Relaxed structures: Ca2LaSbO6

In Ca2LaSbO6, every Sb atom was replaced by P, As, Nb or Ta. Each began in the structure of Ca2LaSbO6, and the atoms and the lattice relaxed within its symmetry.

Ca2LaSbO6 (P21/c), relaxed in r2SCAN (VASP):
{"group": "P2_1/c", "cell": {"a": 5.68, "b": 5.985, "c": 9.998, "beta": 124.33}, "sites": [["Ca", "4e", 0.2249, 0.5501, 0.2386], ["La", "2a", 0, 0, 0], ["O", "4e", 0.1633, 0.6726, 0.9525], ["O", "4e", 0.2523, 0.2247, 0.9182], ["O", "4e", 0.3997, 0.5725, 0.7775], ["Sb", "2d", 0.5, 0, 0.5]]}

Ca2LaSbO6 (P21/c), relaxed in PBEsol (VASP):
{"group": "P2_1/c", "cell": {"a": 5.662, "b": 5.963, "c": 9.967, "beta": 124.34}, "sites": [["Ca", "4e", 0.2251, 0.5493, 0.2383], ["La", "2a", 0, 0, 0], ["O", "4e", 0.1603, 0.6731, 0.952], ["O", "4e", 0.2502, 0.2225, 0.9175], ["O", "4e", 0.3996, 0.574, 0.7759], ["Sb", "2d", 0.5, 0, 0.5]]}

Ca2LaPO6 (P21/c), relaxed in PBEsol (VASP):
{"group": "P2_1/c", "cell": {"a": 5.443, "b": 5.664, "c": 9.497, "beta": 124.26}, "sites": [["Ca", "4e", 0.2613, 0.5477, 0.2455], ["La", "2a", 0, 0, 0], ["O", "4e", 0.1949, 0.547, 0.7921], ["O", "4e", 0.2849, 0.1704, 0.541], ["O", "4e", 0.402, 0.7475, 0.5648], ["P", "2d", 0.5, 0, 0.5]]}

Ca2LaAsO6 (P21/c), relaxed in PBEsol (VASP):
{"group": "P2_1/c", "cell": {"a": 5.534, "b": 5.818, "c": 9.729, "beta": 124.42}, "sites": [["As", "2d", 0.5, 0, 0.5], ["Ca", "4e", 0.2579, 0.5502, 0.242], ["La", "2a", 0, 0, 0], ["O", "4e", 0.1727, 0.5608, 0.7842], ["O", "4e", 0.2718, 0.1731, 0.5446], ["O", "4e", 0.4095, 0.7356, 0.5747]]}

Ca2LaNbO6 (P21/c), relaxed in PBEsol (VASP):
{"group": "P2_1/c", "cell": {"a": 5.616, "b": 5.968, "c": 9.894, "beta": 124.11}, "sites": [["Ca", "4e", 0.2228, 0.5501, 0.2339], ["La", "2a", 0, 0, 0], ["Nb", "2d", 0.5, 0, 0.5], ["O", "4e", 0.1591, 0.6668, 0.9551], ["O", "4e", 0.2501, 0.2232, 0.9141], ["O", "4e", 0.3991, 0.5761, 0.7762]]}

Ca2LaTaO6 (P21/c), relaxed in PBEsol (VASP):
{"group": "P2_1/c", "cell": {"a": 5.626, "b": 5.969, "c": 9.91, "beta": 124.12}, "sites": [["Ca", "4e", 0.2233, 0.5496, 0.2342], ["La", "2a", 0, 0, 0], ["O", "4e", 0.1584, 0.6673, 0.9547], ["O", "4e", 0.2509, 0.2229, 0.9145], ["O", "4e", 0.3989, 0.576, 0.7761], ["Ta", "2d", 0.5, 0, 0.5]]}

Ca2LaAsO6 (P21/c), held on the lattice of Ca2LaSbO6, relaxed in r2SCAN (VASP):
{"group": "P2_1/c", "cell": {"a": 5.68, "b": 5.984, "c": 10.0, "beta": 124.34}, "sites": [["As", "2d", 0.5, 0, 0.5], ["Ca", "4e", 0.2225, 0.546, 0.2354], ["La", "2a", 0, 0, 0], ["O", "4e", 0.1937, 0.6723, 0.9634], ["O", "4e", 0.2586, 0.2432, 0.9275], ["O", "4e", 0.3885, 0.5603, 0.7864]]}

Ca2LaAsO6 (P21/c), held on the lattice of Ca2LaSbO6, relaxed in PBEsol (VASP):
{"group": "P2_1/c", "cell": {"a": 5.662, "b": 5.963, "c": 9.968, "beta": 124.34}, "sites": [["As", "2d", 0.5, 0, 0.5], ["Ca", "4e", 0.222, 0.5453, 0.2346], ["La", "2a", 0, 0, 0], ["O", "4e", 0.1909, 0.6733, 0.9632], ["O", "4e", 0.2558, 0.2413, 0.9265], ["O", "4e", 0.3881, 0.5618, 0.7846]]}
